Relaxed structures: TiO2

In TiO2, a fraction x of the O atoms was replaced by S. Every composition used one cell of 6 atoms with 4 of these sites, and the atoms and the lattice relaxed.

TiSO (Cmmm), unstable to distortion according to a learned potential, relaxed in PBEsol (VASP):
{"group": "Cmmm", "cell": {"a": 6.546, "b": 8.519, "c": 3.005}, "sites": [["O", "4h", 0.1898, 0, 0.5], ["S", "4i", 0, 0.2886, 0], ["Ti", "2a", 0, 0, 0], ["Ti", "2c", 0, 0.5, 0.5]]}

TiS2 (P42/mnm), unstable to distortion according to a learned potential, relaxed in PBEsol (VASP):
{"group": "P4_2/mnm", "cell": {"a": 5.833, "c": 3.337}, "sites": [["S", "4f", 0.2003, 0.7997, 0.5], ["Ti", "2a", 0, 0, 0]]}
